Mn6Pt5Co (Pmmm)

Mn6Pt5Co was derived from Mn6Pt5Ni (Pmmm; itself made from PtMn by substitution) by replacing Ni by Co.

PBE: plane-wave DFT (VASP), gave the structure
PET-OMat-S: machine-learned potential, relaxed for itself

Computing times, on virtual CPUs of a shared server
Method | k-points | One run
PBE (VASP) | 10×4×3 | 3.4 min on 8 CPUs
PET-OMat-S | n/a | under 1 s on 1 CPU
One run is the wall time to compute the 12-atom cell from scratch, at fixed geometry with those k-points, plus any analysis of its bands, orbitals and charges, which differs between methods.

The cell's proportions changed by 36% as it relaxed. The density of states is a broadened average over interpolated bands, and can be 20% or more from the value at the Fermi level itself. The formation energy's elemental references include antiferromagnetic fcc Mn. The spins were started parallel, and another order may lie lower.

Orthorhombic, Pmmm (No. 47), with a = 2.931 Å, b = 5.863 Å, c = 10.172 Å
Mn 4u (0, 0.239, 0.3450), 2m (0, 0.253, 0)
Co 1d (1/2, 0, 1/2)
Pt 1h (1/2, 1/2, 1/2), 2t (1/2, 1/2, 0.1756), 2s (1/2, 0, 0.1723)

Formation energy (eV/atom): PBE gives −0.280, PET-OMat-S gives −0.302
Spin moment per atom (μB): PBE gives 2.20
Volume per atom (Å³): PBE gives 14.57, PET-OMat-S gives 14.54
Bulk modulus (GPa): PET-OMat-S gives 127
Density of states within 0.4 eV of E_F (states/eV per atom): PBE gives 0.58

It has no band gap in PBE, and the states at the Fermi level are mainly Mn d and Pt d. In GPAW, PBE gives a formation energy of −0.234 eV/atom.

At 0 K, PET-OMat-S finds no imaginary vibration in a supercell of 24 atoms.